Relaxed structures: W

Superlattices of W and Fe were built with (001) interfaces. Each has n planes of W and then n of Fe, and n was varied. Each stands free: its atoms and lattice relaxed, so the two kinds of layer share one in-plane lattice. The two pure crystals are given unstrained, in the same structure.

W (Im-3m), relaxed in MS2 (GPAW):
{"group": "Im-3m", "cell": {"a": 3.149}, "sites": [["W", "2a", 0, 0, 0]]}

FeW (Pm-3m), 1 + 1 superlattice, spin-polarized, relaxed in MS2 (GPAW):
{"group": "Pm-3m", "cell": {"a": 2.989}, "sites": [["Fe", "1a", 0, 0, 0], ["W", "1b", 0.5, 0.5, 0.5]]}

FeW (P4/nmm), 2 + 2 superlattice, spin-polarized, not the ground state, relaxed in PBEsol (VASP):
{"group": "P4/nmm", "origin": 2, "cell": {"a": 3.041, "c": 5.745}, "sites": [["Fe", "2c", 0.25, 0.25, 0.1197], ["W", "2c", 0.25, 0.25, 0.6479]]}

Fe (Im-3m), spin-polarized, relaxed in MS2 (GPAW):
{"group": "Im-3m", "cell": {"a": 2.806}, "sites": [["Fe", "2a", 0, 0, 0]]}
